Computed properties of MnFe2CoNi (Fmm2)

The starting structure is that of MnFe4 (Fmmm), with 1/4 of the Fe replaced by Co and 1/4 of the Fe replaced by Ni in one ordered arrangement.

PBEsol: plane-wave DFT (our DFT code), gave the structure
HSE06: hybrid DFT (our DFT code), at the PBEsol geometry
PET-OMat-S: machine-learned potential, relaxed for itself

Computing times, on virtual CPUs of a shared AMD EPYC server
Method | k-points | One run
PBEsol (our DFT code) | 15×15×15 | 2.8 min on 2 CPUs
r2SCAN (VASP) | 15×15×15 | not given
HSE06 (our DFT code) | 12×12×12 | 2 min on 16 CPUs
HSE12s (our DFT code) | 12×12×12 | 2.3 min on 16 CPUs
PET-OMat-S | n/a | under 1 s on 1 CPU
PBEsol+DMFT (w2dynamics) | 16×16×16 | not given
One run is the wall time to compute the 5-atom cell from scratch, at fixed geometry with those k-points, plus any analysis of its bands, orbitals and charges, which differs between methods. DMFT's k-points and times are for primitive cells, which can have fewer atoms, and one run covers its bands and all the iterations of its loop.

A machine-learned potential finds that this structure, once disturbed, distorts and gains at least 6 meV per atom. The formation energy's elemental references include antiferromagnetic fcc Mn. HSE06 tends to make a metal's bands too wide and its moments too large, so a GGA is often nearer to measurement. The density of states is a broadened average over interpolated bands, and can be 20% or more from the value at the Fermi level itself. Bulk MnFe2CoNi was computed with parallel spins. At its relaxed geometry under PBEsol, the lower of two antiparallel starts ends within 15 meV per magnetic atom, so the true order is left open.

Orthorhombic, Fmm2 (No. 42), with a = 2.836 Å, b = 3.863 Å, c = 19.493 Å
Mn 4a (0, 0, 0.9995)
Fe 4a (0, 0, 0.6005), 4a (0, 0, 0.3993)
Co 4a (0, 0, 0.2006)
Ni 4a (0, 0, 0.8001)

Property | PBEsol | HSE06 | PET-OMat-S
Formation energy (eV/atom) | 0.071 | n/a | 0.051
Spin moment per atom (μB) | 1.47 | 2.35 | n/a
Volume per atom (Å³) | 10.68 | n/a | 11.19
Density of states at E_F (states/eV per atom) | 1.22 | 0.36 | n/a

It has no band gap in PBEsol, and the states at the Fermi level are mainly Mn d, Fe d and Co d. It has none in HSE06 or HSE12s either. r2SCAN in our DFT code has no result, as it relaxes the parent to another structure. The force field MEAM has no result, as it relaxes the parent to another structure. Dynamical mean-field theory (PBEsol+DMFT in w2dynamics; U = 7.3 eV and J = 0.88 eV on Co d; U = 6.6 eV and J = 0.82 eV on Fe d; U = 6 eV and J = 0.76 eV on Mn d; U = 8.5 eV and J = 0.93 eV on Ni d) describes the paramagnet at 600 K. Such results depend on U and J. The paramagnet is a bad metal, in which d electrons of Fe scatter too strongly to form quasiparticles, so it has no mass enhancement. It has unscreened d moments of up to 1.7 μB.

At 0 K, PBEsol finds it unstable, with imaginary vibration at the zone centre (down to 81i cm⁻¹). In PBEsol it is unstable against its elements.